Relaxed structures from a DFT study of Zr on Ta's site in Ta3N5 (Cmcm)

They can include metastable forms and reference structures, such as a clean host or a free molecule. Learned potentials proposed many of the starting structures, and made any amorphous part.

A periodic cell (N100Ta59Zr, charge +1), relaxed in r2SCAN:
160
Lattice="5.8084 -5.1308 10.2984 5.8084 -5.1308 -10.2984 13.553 5.1308 0" pbc="T T T"
Ta 15.5 -1.363 -9.661
N 13.56 -1.969 -9.536
N 5.804 -5.013 -8.437
Ta 9.695 -3.079 -7.719
Ta 13.56 -3.105 -7.719
N 11.62 -2.404 -7.719
N 15.474 -2.411 -7.718
N 5.808 -5.024 -7.026
N 9.673 -4.631 -6.378
N 13.555 -4.646 -6.376
N 15.502 0.505 -6.367
N 9.698 -1.965 -5.876
N 13.56 -1.969 -5.902
N 17.411 -2.002 -5.918
N 21.318 -2 -5.92
Ta 9.675 -6.491 -5.788
N 5.806 -2.089 -5.769
Ta 7.772 -1.381 -5.756
Ta 11.638 -1.359 -5.756
Ta 15.501 -1.362 -5.776
Ta 19.362 -1.406 -5.788
Ta 9.71 -3.752 -4.534
Ta 13.569 -3.752 -4.537
Ta 17.425 -3.763 -4.542
Ta 15.472 1.369 -4.518
N 11.636 -3.156 -4.376
N 15.495 -3.154 -4.383
N 19.363 -3.151 -4.404
Ta 5.812 -3.596 -4.288
N 3.838 -3.169 -4.336
N 7.781 -3.17 -4.349
N 13.547 2.003 -4.335
N 19.356 -0.42 -4.079
N 9.687 -5.605 -3.938
N 13.592 -5.607 -3.934
N 7.787 -0.479 -3.903
N 11.638 -0.477 -3.914
N 15.469 -0.479 -3.922
N 11.623 -7.79 -2.578
Ta 9.606 -7.108 -2.6
Ta 13.642 -7.114 -2.594
N 5.815 -2.657 -2.56
N 9.711 -2.682 -2.557
N 13.566 -2.705 -2.567
N 17.429 -2.678 -2.587
N 21.268 -2.656 -2.598
Ta 11.652 -2.008 -2.56
Ta 15.493 -2.007 -2.574
Ta 19.339 -1.969 -2.59
N 11.621 2.453 -2.552
Ta 13.532 3.161 -2.55
Ta 3.801 -1.978 -2.537
Ta 7.831 -1.985 -2.543
N 15.461 2.476 -2.54
N 19.35 -0.45 -1.256
N 9.642 -5.603 -1.236
N 13.599 -5.61 -1.235
N 17.448 -5.608 -1.225
N 21.278 -5.61 -1.216
N 3.88 -0.475 -1.2
N 7.784 -0.477 -1.204
N 11.639 -0.488 -1.216
N 15.488 -0.482 -1.221
Ta 11.62 -8.728 -0.85
N 9.645 -8.3 -0.8
N 13.59 -8.301 -0.788
N 3.88 -3.159 -0.762
N 7.749 -3.16 -0.758
N 11.628 -3.175 -0.758
N 15.501 -3.165 -0.763
N 19.355 -3.127 -0.805
N 9.685 1.976 -0.756
N 13.553 1.976 -0.737
Ta 9.692 -3.767 -0.607
Ta 13.563 -3.769 -0.616
Ta 17.428 -3.759 -0.622
Ta 21.279 -3.762 -0.621
Ta 5.813 -3.745 -0.57
Ta 7.759 1.378 -0.603
Ta 11.612 1.366 -0.599
Ta 15.495 1.366 -0.594
N 11.615 -7.216 0.63
Ta 9.657 -6.512 0.615
Ta 13.58 -6.512 0.619
Ta 17.446 -6.49 0.617
Ta 7.759 -1.365 0.638
Ta 11.623 -1.383 0.622
Ta 15.494 -1.382 0.616
Ta 19.353 -1.37 0.598
Ta 13.554 3.714 0.644
N 15.507 -7.095 0.737
N 21.282 -1.966 0.73
Ta 3.868 -1.362 0.65
N 5.818 -1.967 0.769
N 9.689 -1.985 0.77
N 13.562 -1.984 0.769
N 17.434 -1.975 0.758
N 11.602 3.126 0.777
N 15.51 3.129 0.779
N 9.714 -4.665 1.228
N 13.53 -4.665 1.226
N 5.81 -4.649 1.227
N 17.448 -4.639 1.225
N 21.31 -4.627 1.228
N 3.863 0.499 1.239
N 7.747 0.485 1.237
N 11.58 0.458 1.228
N 15.529 0.459 1.228
Zr 11.615 -8.161 2.577
N 9.616 -7.417 2.58
N 13.614 -7.423 2.58
Ta 5.812 -3.106 2.582
Ta 9.694 -3.126 2.58
Ta 13.556 -3.128 2.58
Ta 17.429 -3.112 2.58
Ta 21.285 -3.082 2.579
N 15.501 -2.45 2.579
N 3.897 -2.415 2.58
N 7.756 -2.435 2.58
N 11.626 -2.45 2.58
N 19.367 -2.391 2.579
Ta 11.611 1.984 2.58
Ta 15.491 1.986 2.579
N 13.555 2.5 2.577
N 9.711 -4.666 3.932
N 13.531 -4.665 3.934
N 5.809 -4.649 3.932
N 17.448 -4.639 3.934
N 11.581 0.459 3.931
N 15.53 0.459 3.931
N 5.818 -1.968 4.391
N 9.688 -1.984 4.389
N 13.562 -1.983 4.39
N 17.433 -1.976 4.4
N 21.281 -1.966 4.429
Ta 9.654 -6.513 4.545
Ta 7.758 -1.366 4.522
Ta 11.623 -1.383 4.539
Ta 15.493 -1.382 4.544
Ta 19.352 -1.367 4.562
Ta 5.813 -3.744 5.733
Ta 9.692 -3.767 5.766
Ta 13.563 -3.769 5.776
Ta 17.429 -3.758 5.782
Ta 15.494 1.367 5.751
N 3.879 -3.157 5.922
N 7.751 -3.159 5.918
N 11.627 -3.174 5.916
N 15.5 -3.165 5.922
N 9.644 -5.604 6.396
N 11.64 -0.487 6.376
N 15.487 -0.482 6.38
N 19.35 -0.451 6.415
N 9.713 -2.683 7.718
N 13.567 -2.706 7.726
Ta 11.653 -2.008 7.72
Ta 15.493 -2.007 7.733
N 19.354 -0.421 9.237
N 11.636 -3.156 9.537
Ta 9.709 -3.752 9.695

A periodic cell (N100Ta59Zr, charge +3), relaxed in r2SCAN:
160
Lattice="5.8084 -5.1308 10.2984 5.8084 -5.1308 -10.2984 13.553 5.1308 0" pbc="T T T"
Ta 15.473 -1.358 -9.658
N 13.55 -1.973 -9.535
N 5.809 -5.052 -8.344
Ta 9.694 -3.075 -7.719
Ta 13.547 -3.114 -7.719
N 11.612 -2.404 -7.719
N 15.462 -2.422 -7.719
N 5.811 -5.053 -7.094
N 13.55 -4.651 -6.377
N 9.672 -4.631 -6.383
N 15.499 0.507 -6.368
N 9.69 -1.97 -5.876
N 13.549 -1.972 -5.904
N 17.402 -1.968 -5.937
N 21.323 -1.966 -5.94
Ta 9.696 -6.486 -5.795
N 5.803 -2.098 -5.754
Ta 11.628 -1.36 -5.757
Ta 15.473 -1.358 -5.78
Ta 19.359 -1.629 -5.685
Ta 7.768 -1.381 -5.744
Ta 9.701 -3.755 -4.534
Ta 13.554 -3.762 -4.539
Ta 17.382 -3.801 -4.523
Ta 15.474 1.365 -4.517
N 11.629 -3.16 -4.381
N 15.488 -3.159 -4.396
N 19.364 -3.193 -4.421
Ta 5.809 -3.602 -4.259
N 3.838 -3.182 -4.332
N 7.771 -3.181 -4.348
N 13.546 2.008 -4.336
N 19.353 -0.435 -4.12
N 9.697 -5.612 -3.945
N 13.592 -5.614 -3.937
N 7.793 -0.479 -3.902
N 11.639 -0.479 -3.914
N 15.449 -0.485 -3.926
N 11.62 -7.793 -2.595
Ta 9.605 -7.103 -2.603
Ta 13.641 -7.117 -2.599
N 9.71 -2.689 -2.561
N 13.568 -2.712 -2.573
N 17.435 -2.682 -2.601
N 21.265 -2.651 -2.611
Ta 11.651 -2.02 -2.573
Ta 15.493 -2.016 -2.584
Ta 19.338 -1.957 -2.553
Ta 13.53 3.173 -2.586
N 5.812 -2.656 -2.548
Ta 3.794 -1.97 -2.537
Ta 7.835 -1.985 -2.54
N 11.625 2.449 -2.539
N 15.455 2.478 -2.529
N 19.351 -0.45 -1.263
N 9.634 -5.606 -1.24
N 13.603 -5.61 -1.239
N 17.448 -5.61 -1.226
N 21.257 -5.616 -1.214
N 3.89 -0.481 -1.194
N 7.784 -0.483 -1.202
N 11.619 -0.497 -1.224
N 15.513 -0.491 -1.231
Ta 11.618 -8.733 -0.882
N 9.645 -8.313 -0.808
N 13.581 -8.312 -0.793
N 3.885 -3.163 -0.756
N 7.755 -3.163 -0.758
N 11.63 -3.167 -0.758
N 15.501 -3.157 -0.763
N 19.355 -3.122 -0.803
N 13.555 1.936 -0.719
N 9.678 1.972 -0.744
Ta 9.696 -3.766 -0.608
Ta 13.563 -3.768 -0.62
Ta 17.425 -3.763 -0.622
Ta 21.282 -3.767 -0.622
Ta 5.826 -3.742 -0.565
Ta 11.573 1.33 -0.618
Ta 15.539 1.331 -0.612
Ta 7.745 1.369 -0.6
Ta 13.551 3.501 0.544
N 11.612 -7.226 0.613
Ta 9.653 -6.515 0.601
Ta 13.578 -6.512 0.604
Ta 17.438 -6.491 0.617
Ta 7.767 -1.369 0.642
Ta 11.625 -1.398 0.628
Ta 15.496 -1.397 0.623
Ta 19.352 -1.377 0.611
N 15.5 -7.1 0.736
N 21.282 -1.972 0.73
Ta 3.889 -1.355 0.655
N 5.826 -1.974 0.768
N 9.692 -1.994 0.772
N 13.565 -1.985 0.769
N 17.435 -1.98 0.759
N 11.594 3.162 0.796
N 15.515 3.165 0.799
N 5.817 -4.655 1.224
N 9.725 -4.675 1.224
N 13.525 -4.669 1.222
N 17.441 -4.64 1.222
N 21.305 -4.625 1.228
N 3.864 0.5 1.243
N 7.741 0.48 1.237
N 11.568 0.46 1.217
N 15.544 0.462 1.216
Zr 11.615 -8.1 2.579
N 9.621 -7.428 2.579
N 13.604 -7.429 2.579
Ta 5.825 -3.118 2.579
Ta 9.697 -3.14 2.579
Ta 13.555 -3.138 2.579
Ta 17.429 -3.118 2.579
Ta 21.284 -3.079 2.579
N 3.907 -2.428 2.579
N 7.763 -2.447 2.579
N 11.629 -2.447 2.579
N 15.501 -2.445 2.579
N 19.367 -2.388 2.578
Ta 11.586 1.97 2.579
Ta 15.514 1.973 2.579
N 13.553 2.489 2.578
N 5.817 -4.656 3.933
N 9.722 -4.675 3.934
N 13.526 -4.669 3.936
N 17.441 -4.64 3.936
N 11.569 0.46 3.941
N 15.542 0.462 3.942
N 5.826 -1.975 4.39
N 9.693 -1.994 4.386
N 13.565 -1.984 4.389
N 17.435 -1.981 4.398
N 21.283 -1.972 4.428
Ta 7.768 -1.369 4.518
Ta 11.625 -1.398 4.53
Ta 15.496 -1.398 4.535
Ta 19.352 -1.377 4.548
Ta 9.654 -6.515 4.557
Ta 5.827 -3.741 5.724
Ta 9.697 -3.767 5.766
Ta 13.563 -3.768 5.778
Ta 17.426 -3.763 5.781
Ta 15.539 1.33 5.77
N 3.885 -3.163 5.914
N 7.756 -3.164 5.916
N 11.63 -3.166 5.916
N 15.502 -3.156 5.922
N 9.636 -5.605 6.397
N 11.619 -0.496 6.382
N 15.512 -0.491 6.389
N 19.35 -0.451 6.42
N 9.709 -2.686 7.72
N 13.567 -2.712 7.731
Ta 11.651 -2.019 7.732
Ta 15.492 -2.015 7.742
N 19.352 -0.436 9.277
N 11.629 -3.16 9.54
Ta 9.701 -3.754 9.693

A periodic cell (N100Ta59Zr, atomic moments summing to 0.8 μB), relaxed in r2SCAN:
160
Lattice="5.8084 -5.1308 10.2984 5.8084 -5.1308 -10.2984 13.553 5.1308 0" pbc="T T T"
Ta 15.498 -1.365 -9.665
N 13.557 -1.97 -9.54
N 5.806 -5.007 -8.44
Ta 9.689 -3.082 -7.723
Ta 13.553 -3.111 -7.724
N 11.615 -2.411 -7.724
N 15.468 -2.419 -7.724
N 5.796 -5.005 -7.004
N 13.551 -4.652 -6.382
N 9.668 -4.636 -6.384
N 15.494 0.504 -6.373
N 9.695 -1.967 -5.882
N 13.557 -1.969 -5.909
N 17.407 -2.006 -5.925
N 21.314 -2.003 -5.93
Ta 9.674 -6.5 -5.792
N 5.803 -2.087 -5.77
Ta 7.764 -1.384 -5.762
Ta 11.632 -1.361 -5.763
Ta 15.498 -1.365 -5.783
Ta 19.359 -1.416 -5.793
Ta 9.707 -3.76 -4.542
Ta 13.565 -3.759 -4.543
Ta 17.422 -3.771 -4.543
Ta 15.469 1.366 -4.526
N 7.777 -3.179 -4.361
N 11.631 -3.163 -4.389
N 15.489 -3.16 -4.397
N 19.359 -3.161 -4.416
Ta 5.809 -3.603 -4.299
N 3.836 -3.175 -4.342
N 13.546 1.996 -4.332
N 19.345 -0.426 -4.085
N 9.687 -5.613 -3.942
N 13.586 -5.613 -3.938
N 7.781 -0.482 -3.91
N 11.635 -0.48 -3.922
N 15.47 -0.485 -3.93
N 11.621 -7.799 -2.576
Ta 9.602 -7.116 -2.604
Ta 13.635 -7.121 -2.6
N 5.812 -2.666 -2.573
N 9.706 -2.681 -2.571
N 13.561 -2.707 -2.579
N 17.425 -2.685 -2.597
N 21.265 -2.653 -2.605
Ta 7.828 -1.988 -2.551
Ta 11.649 -2.011 -2.57
Ta 15.489 -2.011 -2.584
Ta 19.335 -1.975 -2.597
N 11.616 2.451 -2.551
Ta 13.526 3.155 -2.551
Ta 3.794 -1.983 -2.546
N 15.458 2.479 -2.543
N 19.344 -0.458 -1.266
N 9.638 -5.608 -1.243
N 13.592 -5.613 -1.24
N 17.44 -5.612 -1.226
N 21.276 -5.614 -1.22
N 3.874 -0.481 -1.206
N 7.781 -0.481 -1.212
N 11.636 -0.493 -1.225
N 15.479 -0.489 -1.23
Ta 11.617 -8.734 -0.849
N 9.644 -8.305 -0.805
N 13.585 -8.308 -0.788
N 3.876 -3.166 -0.77
N 7.744 -3.163 -0.768
N 11.621 -3.18 -0.771
N 15.494 -3.172 -0.774
N 19.352 -3.132 -0.813
N 9.681 1.972 -0.754
N 13.55 1.968 -0.737
Ta 5.81 -3.755 -0.578
Ta 9.688 -3.773 -0.613
Ta 13.558 -3.772 -0.625
Ta 17.423 -3.758 -0.627
Ta 21.277 -3.764 -0.625
Ta 7.756 1.373 -0.606
Ta 11.611 1.36 -0.603
Ta 15.491 1.358 -0.596
N 11.613 -7.218 0.621
Ta 9.653 -6.522 0.611
Ta 13.574 -6.515 0.613
Ta 17.441 -6.491 0.614
Ta 3.866 -1.369 0.643
Ta 7.757 -1.375 0.633
Ta 11.621 -1.394 0.616
Ta 15.49 -1.397 0.609
Ta 19.349 -1.383 0.596
Ta 13.551 3.716 0.645
N 15.504 -7.099 0.733
N 17.429 -1.987 0.744
N 21.28 -1.974 0.72
N 5.812 -1.974 0.762
N 9.682 -1.989 0.76
N 13.556 -1.99 0.758
N 11.6 3.124 0.774
N 15.506 3.125 0.775
N 5.812 -4.657 1.219
N 9.713 -4.668 1.22
N 13.528 -4.666 1.22
N 17.445 -4.641 1.222
N 21.304 -4.627 1.223
N 11.573 0.449 1.222
N 15.531 0.45 1.22
N 3.862 0.494 1.236
N 7.742 0.479 1.232
Zr 11.612 -8.158 2.575
N 9.617 -7.413 2.574
N 13.61 -7.423 2.575
Ta 5.811 -3.112 2.575
Ta 9.694 -3.13 2.574
Ta 13.554 -3.126 2.573
Ta 17.428 -3.107 2.575
Ta 21.282 -3.076 2.574
N 11.62 -2.452 2.572
N 3.894 -2.425 2.573
N 7.752 -2.439 2.573
N 15.496 -2.45 2.573
N 19.364 -2.386 2.573
Ta 11.605 1.972 2.576
Ta 15.489 1.974 2.573
N 13.55 2.486 2.574
N 5.816 -4.656 3.929
N 9.71 -4.668 3.927
N 13.529 -4.667 3.927
N 17.443 -4.641 3.928
N 11.577 0.449 3.928
N 15.528 0.451 3.927
N 5.812 -1.973 4.383
N 9.682 -1.989 4.386
N 13.556 -1.992 4.389
N 17.429 -1.987 4.405
N 21.279 -1.975 4.429
Ta 9.651 -6.52 4.537
Ta 7.758 -1.375 4.515
Ta 11.622 -1.394 4.535
Ta 15.489 -1.396 4.538
Ta 19.348 -1.381 4.558
Ta 5.811 -3.753 5.726
Ta 15.492 1.357 5.742
Ta 9.689 -3.772 5.761
Ta 13.558 -3.771 5.77
Ta 17.423 -3.758 5.777
N 3.875 -3.164 5.917
N 7.745 -3.163 5.917
N 11.622 -3.182 5.924
N 15.495 -3.172 5.928
N 9.64 -5.607 6.391
N 11.637 -0.494 6.375
N 15.479 -0.488 6.378
N 19.339 -0.457 6.415
N 9.706 -2.682 7.721
N 13.562 -2.706 7.729
Ta 11.648 -2.014 7.72
Ta 15.488 -2.011 7.731
N 19.35 -0.426 9.235
N 11.631 -3.164 9.536
Ta 9.704 -3.759 9.692

A periodic cell (N100Ta59Zr, charge +2, atomic moments summing to 0.7 μB), relaxed in r2SCAN:
160
Lattice="5.8084 -5.1308 10.2984 5.8084 -5.1308 -10.2984 13.553 5.1308 0" pbc="T T T"
Ta 15.486 -1.361 -9.661
N 13.555 -1.97 -9.534
N 5.803 -5.029 -8.396
Ta 9.694 -3.078 -7.719
Ta 13.553 -3.11 -7.718
N 11.617 -2.405 -7.719
N 15.471 -2.418 -7.718
N 5.809 -5.037 -7.06
N 9.673 -4.631 -6.379
N 13.553 -4.647 -6.376
N 15.499 0.505 -6.368
N 9.695 -1.967 -5.876
N 13.555 -1.969 -5.903
N 17.407 -1.989 -5.924
N 21.319 -1.987 -5.926
Ta 9.686 -6.488 -5.789
N 5.804 -2.09 -5.761
Ta 7.77 -1.38 -5.751
Ta 11.632 -1.359 -5.756
Ta 15.486 -1.36 -5.776
Ta 19.36 -1.507 -5.74
Ta 9.706 -3.751 -4.534
Ta 13.562 -3.756 -4.537
Ta 17.407 -3.779 -4.534
Ta 15.471 1.368 -4.518
N 11.633 -3.157 -4.378
N 15.492 -3.157 -4.387
N 19.362 -3.156 -4.418
Ta 5.81 -3.596 -4.276
N 3.836 -3.174 -4.334
N 7.778 -3.174 -4.348
N 13.546 2.005 -4.335
N 19.353 -0.423 -4.095
N 9.689 -5.607 -3.94
N 13.592 -5.608 -3.935
N 7.79 -0.479 -3.901
N 11.638 -0.477 -3.914
N 15.46 -0.482 -3.924
N 11.621 -7.785 -2.585
Ta 9.6 -7.105 -2.601
Ta 13.645 -7.114 -2.595
N 5.813 -2.653 -2.553
N 9.711 -2.685 -2.558
N 13.567 -2.707 -2.569
N 17.432 -2.681 -2.594
N 21.263 -2.658 -2.604
Ta 11.651 -2.012 -2.566
Ta 15.493 -2.011 -2.578
Ta 19.338 -1.962 -2.572
Ta 13.531 3.17 -2.567
Ta 3.797 -1.975 -2.537
Ta 7.832 -1.985 -2.541
N 11.624 2.451 -2.545
N 15.456 2.476 -2.534
N 19.35 -0.448 -1.259
N 9.638 -5.604 -1.238
N 13.601 -5.61 -1.236
N 17.448 -5.609 -1.225
N 21.27 -5.613 -1.214
N 3.882 -0.477 -1.198
N 7.784 -0.479 -1.203
N 11.63 -0.49 -1.22
N 15.497 -0.484 -1.226
Ta 11.618 -8.728 -0.865
N 9.644 -8.305 -0.803
N 13.586 -8.305 -0.79
N 3.881 -3.161 -0.759
N 7.751 -3.16 -0.757
N 11.628 -3.171 -0.758
N 15.501 -3.161 -0.763
N 19.354 -3.125 -0.804
N 9.682 1.973 -0.752
N 13.553 1.97 -0.723
Ta 9.693 -3.767 -0.607
Ta 13.563 -3.769 -0.618
Ta 17.427 -3.761 -0.622
Ta 21.279 -3.763 -0.62
Ta 5.818 -3.744 -0.568
Ta 7.753 1.374 -0.602
Ta 11.595 1.351 -0.607
Ta 15.513 1.351 -0.602
N 11.613 -7.221 0.623
Ta 9.655 -6.513 0.611
Ta 13.577 -6.511 0.614
Ta 17.441 -6.49 0.618
Ta 7.762 -1.367 0.64
Ta 11.623 -1.39 0.624
Ta 15.494 -1.389 0.618
Ta 19.353 -1.373 0.603
Ta 13.552 3.612 0.599
N 15.503 -7.097 0.738
N 21.282 -1.968 0.73
Ta 3.879 -1.359 0.651
N 5.82 -1.968 0.771
N 9.69 -1.988 0.771
N 13.562 -1.985 0.768
N 17.434 -1.976 0.759
N 11.598 3.14 0.783
N 15.511 3.143 0.786
N 5.812 -4.651 1.226
N 9.718 -4.668 1.227
N 13.527 -4.665 1.225
N 17.444 -4.639 1.224
N 21.307 -4.627 1.229
N 3.862 0.499 1.241
N 7.745 0.484 1.237
N 11.579 0.459 1.224
N 15.53 0.46 1.224
Zr 11.614 -8.138 2.579
N 9.616 -7.42 2.58
N 13.609 -7.425 2.58
Ta 5.816 -3.112 2.582
Ta 9.694 -3.131 2.58
Ta 13.555 -3.132 2.58
Ta 17.428 -3.114 2.58
Ta 21.282 -3.081 2.58
N 3.897 -2.422 2.58
N 7.756 -2.441 2.58
N 11.626 -2.447 2.58
N 15.5 -2.445 2.579
N 19.365 -2.389 2.58
Ta 11.599 1.976 2.58
Ta 15.501 1.978 2.58
N 13.553 2.503 2.577
N 5.811 -4.65 3.934
N 9.713 -4.668 3.933
N 13.529 -4.665 3.935
N 17.444 -4.639 3.935
N 11.581 0.46 3.935
N 15.529 0.46 3.935
N 5.819 -1.969 4.39
N 9.689 -1.986 4.388
N 13.562 -1.984 4.39
N 17.433 -1.976 4.4
N 21.28 -1.969 4.429
Ta 9.652 -6.513 4.549
Ta 7.761 -1.366 4.521
Ta 11.623 -1.39 4.537
Ta 15.493 -1.389 4.541
Ta 19.351 -1.369 4.558
Ta 5.818 -3.741 5.731
Ta 9.693 -3.767 5.766
Ta 13.563 -3.769 5.777
Ta 17.427 -3.76 5.781
Ta 15.511 1.352 5.759
N 3.879 -3.159 5.919
N 7.752 -3.159 5.917
N 11.628 -3.17 5.916
N 15.501 -3.16 5.923
N 9.639 -5.604 6.398
N 11.632 -0.489 6.38
N 15.496 -0.484 6.385
N 19.349 -0.448 6.419
N 9.713 -2.686 7.719
N 13.567 -2.708 7.729
Ta 11.652 -2.012 7.726
Ta 15.492 -2.011 7.737
N 19.353 -0.425 9.255
N 11.633 -3.157 9.539
Ta 9.706 -3.752 9.695

A periodic cell (N50Ta29Zr, charge +3), relaxed in HSE06:
80
Lattice="0 -10.2616 0 0 0 10.2984 -9.6807 -5.1308 0" pbc="T T T"
Ta -9.676 -6.762 0.549
Ta -7.699 -11.648 0.607
Ta -3.866 -11.618 0.63
N -0.002 -7.23 0.611
Ta -5.807 -6.49 0.624
Ta -1.975 -6.516 0.612
N -5.794 -12.236 0.735
N -3.885 -7.113 0.735
N -7.73 -7.107 0.797
N -1.949 -1.981 0.791
N -7.74 -9.796 1.196
N -3.862 -9.763 1.222
N -1.943 -4.663 1.195
N -5.821 -4.633 1.218
N -0.005 -10.15 1.958
N -7.691 -12.548 2.574
Ta -7.729 -8.296 2.571
Ta -3.898 -8.219 2.574
Zr -0.002 -8.082 2.573
N -5.793 -7.555 2.573
N -1.993 -7.398 2.574
Ta -1.964 -3.166 2.571
Ta -5.795 -3.09 2.573
N -0.002 -2.607 2.571
N -3.889 -2.426 2.572
N -0.001 -10.155 3.184
N -3.854 -9.764 3.926
N -5.82 -4.632 3.93
N -7.732 -9.795 3.95
N -1.942 -4.663 3.951
N -7.731 -7.11 4.349
N -5.795 -12.238 4.409
N -3.887 -7.114 4.41
N -1.949 -1.982 4.354
Ta -7.701 -11.646 4.543
Ta -3.866 -11.619 4.519
N -0.003 -7.229 4.535
Ta -5.809 -6.489 4.526
Ta -1.977 -6.514 4.535
Ta -9.677 -6.76 4.597
Ta -7.71 -8.913 5.77
Ta -3.905 -8.886 5.752
Ta -5.776 -3.756 5.753
Ta -1.976 -3.778 5.771
N -9.677 -8.262 5.909
N -5.83 -8.274 5.927
N -3.849 -3.145 5.923
N -7.707 -13.418 5.959
Ta -0.003 -8.704 5.995
N -1.969 -8.288 5.959
N -9.679 -5.538 6.185
N -7.694 -10.73 6.381
N -3.868 -10.73 6.352
N -5.808 -5.6 6.356
N -2.002 -5.598 6.379
N -5.737 -12.9 7.723
Ta -7.565 -12.224 7.725
Ta -3.807 -12.215 7.724
N -7.8 -7.753 7.723
N -3.936 -7.778 7.724
N 0.001 -7.752 7.723
Ta -5.853 -7.09 7.723
Ta -2.1 -7.088 7.723
Ta -9.668 -6.993 7.722
N -1.875 -2.623 7.723
N -7.68 -10.728 9.065
N -3.859 -10.731 9.091
N -5.805 -5.599 9.09
N -2 -5.598 9.065
N -9.679 -5.539 9.256
Ta -0.006 -8.705 9.449
N -7.709 -13.42 9.488
N -9.678 -8.262 9.535
N -5.83 -8.274 9.522
N -1.969 -8.289 9.488
N -3.85 -3.145 9.523
Ta -7.71 -8.91 9.673
Ta -3.907 -8.886 9.692
Ta -5.778 -3.756 9.691
Ta -1.978 -3.777 9.672

A periodic cell (N50Ta29Zr, charge +2, net moment 1 μB), relaxed in HSE06:
80
Lattice="0 -10.2616 0 0 0 10.2984 -9.6807 -5.1308 0" pbc="T T T"
Ta -7.703 -11.655 0.614
Ta -3.856 -11.625 0.628
N -0.002 -7.234 0.622
Ta -9.674 -6.647 0.592
Ta -5.815 -6.492 0.621
Ta -1.971 -6.522 0.617
N -5.79 -12.239 0.735
N -3.89 -7.111 0.733
N -7.735 -7.131 0.783
N -1.941 -2.003 0.779
N -7.752 -9.805 1.202
N -3.865 -9.767 1.219
N -1.931 -4.671 1.202
N -5.819 -4.635 1.22
N -0.006 -10.149 1.904
N -7.683 -12.557 2.574
Ta -7.744 -8.298 2.572
Ta -3.896 -8.223 2.573
Zr -0.002 -8.139 2.574
N -5.797 -7.553 2.572
N -1.998 -7.413 2.573
Ta -1.947 -3.165 2.572
Ta -5.797 -3.093 2.575
N -0.001 -2.61 2.57
N -3.882 -2.42 2.573
N -9.679 -15.292 3.224
N -7.745 -9.803 3.943
N -3.857 -9.766 3.927
N -1.928 -4.67 3.945
N -5.818 -4.637 3.933
N -5.791 -12.237 4.411
N -7.738 -7.134 4.362
N -3.89 -7.112 4.411
N -1.942 -2.002 4.365
Ta -7.705 -11.651 4.539
Ta -3.857 -11.623 4.523
N -0.002 -7.236 4.527
Ta -5.819 -6.496 4.527
Ta -1.972 -6.52 4.531
Ta -9.677 -6.634 4.551
Ta -7.736 -8.897 5.76
Ta -3.907 -8.888 5.751
Ta -5.776 -3.755 5.755
Ta -1.95 -3.761 5.76
N -5.832 -8.279 5.928
N -9.678 -8.236 5.915
N -3.846 -3.147 5.926
N -7.705 -13.418 5.961
Ta -0.004 -8.704 5.986
N -1.972 -8.287 5.961
N 0.001 -0.396 6.203
N -7.705 -10.728 6.374
N -3.864 -10.733 6.356
N -5.813 -5.602 6.356
N -1.986 -5.596 6.371
N -5.743 -12.899 7.725
Ta -7.574 -12.212 7.727
Ta -3.807 -12.227 7.725
N -7.792 -7.767 7.722
N -3.932 -7.776 7.724
N 0 -7.754 7.725
Ta -5.852 -7.102 7.721
Ta -2.093 -7.077 7.724
Ta -9.669 -7.035 7.721
N -1.885 -2.635 7.723
N -7.691 -10.726 9.072
N -3.856 -10.732 9.09
N -5.811 -5.604 9.085
N -1.987 -5.596 9.071
N -9.68 -5.528 9.239
N -7.706 -13.42 9.489
Ta -0.005 -8.707 9.461
N -5.832 -8.278 9.519
N -1.971 -8.288 9.488
N -9.679 -8.239 9.528
N -3.849 -3.15 9.522
Ta -7.735 -8.895 9.684
Ta -3.908 -8.887 9.691
Ta -5.778 -3.761 9.692
Ta -1.955 -3.763 9.683

A periodic cell (N50Ta29Zr, charge +1), relaxed in HSE06:
80
Lattice="0 -10.2616 0 0 0 10.2984 -9.6807 -5.1308 0" pbc="T T T"
Ta -7.705 -11.652 0.617
Ta -3.849 -11.627 0.629
N -0.005 -7.235 0.633
Ta -9.676 -6.55 0.631
Ta -5.827 -6.497 0.623
Ta -1.973 -6.519 0.621
N -5.792 -12.238 0.735
N -3.893 -7.112 0.733
N -7.738 -7.144 0.776
N -1.944 -2.016 0.771
N -7.759 -9.808 1.207
N -3.868 -9.768 1.222
N -1.925 -4.675 1.207
N -5.819 -4.637 1.219
N -0.013 -10.147 1.845
N -7.692 -12.56 2.572
Ta -7.765 -8.289 2.575
Ta -3.898 -8.223 2.574
Zr -0.01 -8.175 2.572
N -5.8 -7.552 2.574
N -2 -7.421 2.572
Ta -1.934 -3.155 2.574
Ta -5.802 -3.092 2.573
N -0.005 -2.632 2.572
N -3.889 -2.416 2.571
N -0.004 -10.166 3.269
N -7.749 -9.809 3.94
N -3.86 -9.769 3.927
N -1.931 -4.675 3.939
N -5.818 -4.638 3.93
N -5.793 -12.239 4.409
N -7.738 -7.144 4.37
N -3.893 -7.112 4.412
N -1.944 -2.014 4.371
Ta -7.707 -11.65 4.534
Ta -3.849 -11.628 4.522
N -0.005 -7.241 4.517
Ta -9.678 -6.534 4.51
Ta -5.83 -6.497 4.527
Ta -1.975 -6.517 4.53
Ta -7.751 -8.884 5.756
Ta -3.903 -8.885 5.753
Ta -5.775 -3.756 5.756
Ta -1.931 -3.749 5.756
N -5.827 -8.281 5.929
N -9.676 -8.248 5.931
N -3.847 -3.148 5.924
N -7.706 -13.426 5.961
Ta 0.001 -8.709 5.983
N -1.965 -8.293 5.965
N -9.679 -5.53 6.223
N -7.712 -10.73 6.369
N -3.864 -10.732 6.357
N -5.809 -5.602 6.36
N -1.97 -5.599 6.367
N -9.676 -12.878 7.726
N -5.746 -12.903 7.724
Ta -7.584 -12.205 7.726
Ta -3.807 -12.235 7.724
N -7.776 -7.774 7.722
N -3.92 -7.781 7.726
Ta -9.663 -7.065 7.718
Ta -5.841 -7.109 7.723
Ta -2.074 -7.073 7.725
N -1.891 -2.644 7.722
N -7.693 -10.728 9.073
N -3.854 -10.733 9.086
N -5.807 -5.603 9.085
N -1.984 -5.598 9.073
N -9.679 -5.531 9.222
N -7.708 -13.424 9.49
Ta -0.001 -8.71 9.468
N -9.677 -8.25 9.51
N -5.829 -8.281 9.519
N -1.966 -8.292 9.487
N -3.848 -3.148 9.523
Ta -7.751 -8.885 9.692
Ta -3.907 -8.887 9.69
Ta -5.776 -3.757 9.688
Ta -1.935 -3.751 9.69
